Mn5SSe3Te (R3m)

Mn5SSe3Te was modelled from Zn5SSe3Te (R3m; itself made from ZnSe by substitution) by replacing Zn by Mn.

How was it computed?
The DFT code relaxed the cell in r2SCAN, with the DFT code's soft PAW datasets, plane waves to 500 eV, Gaussian smearing of 0.1 eV. That geometry also served for the hybrid HSE06. A copy was also relaxed with PBEsol.

Computing times, on virtual CPUs of a shared AMD EPYC server
Method | k-points | One run
r2SCAN | 9×9×9 | 2 min on 6 CPUs
PBEsol | 9×9×9 | 3.9 min on 2 CPUs
r2SCAN+rVV10 | 9×9×9 | 2 min on 4 CPUs
HSE06 | 5×5×5 | 78 s on 12 CPUs
PBEsol+DMFT (w2dynamics) | 10×10×10 | not given
One run is the wall time to compute the 10-atom cell from scratch, at fixed geometry with those k-points, plus any analysis of its bands, orbitals and charges, which differs between methods. DMFT's k-points and times are for primitive cells, which can have fewer atoms, and one run covers its bands and all the iterations of its loop.

Spin-orbit coupling is left out of the properties listed below, though the crystal holds Te. The formation energy's elemental references include antiferromagnetic fcc Mn and the S8 molecule. Bulk Mn5SSe3Te was computed with parallel spins. At its relaxed geometry under PBEsol, the lower of two antiparallel starts ends about 270 meV per magnetic atom lower, so the moment, gap and stability given are not the ground state's.

What does the calculation predict?
Band gap (eV): r2SCAN gives 0.29, HSE06 gives 0.97, PBEsol gives 0.00
Formation energy (eV/atom): r2SCAN gives −0.832, PBEsol gives −0.122
Spin moment per atom (μB): r2SCAN gives 2.50, HSE06 gives 2.50, PBEsol gives 2.39
Volume per atom (Å³): r2SCAN gives 26.38, PBEsol gives 24.54

The r2SCAN gap is so narrow that the bands may be crossed or inverted. Dynamical mean-field theory (PBEsol+DMFT in w2dynamics; U = 6 eV and J = 0.76 eV on Mn d; a static U of 3 eV on S p and 3 eV on Se p and 2 eV on Te p) describes the paramagnet at 600 K. Such results depend on U and J, and a gap is typically 0.6 eV off. The paramagnet is an insulator, whose states are 28% Mn d just below the gap and 93% just above. It has a gap of about 0.7 eV and unscreened d moments of up to 4.5 μB.

What is known of its stability?
At 0 K, r2SCAN finds no imaginary vibration at the zone centre.

Where are the atoms?
The crystal is trigonal, R3m (No. 160, hexagonal axes), with a = 4.203 Å, c = 51.737 Å. Its sites are S 3a (0, 0, 0.1464); Mn 3a (0, 0, 0.0020), 3a (0, 0, 0.4011), 3a (0, 0, 0.8004), 3a (0, 0, 0.1932), 3a (0, 0, 0.6028); Se 3a (0, 0, 0.3516), 3a (0, 0, 0.7507), 3a (0, 0, 0.9524); Te 3a (0, 0, 0.5495).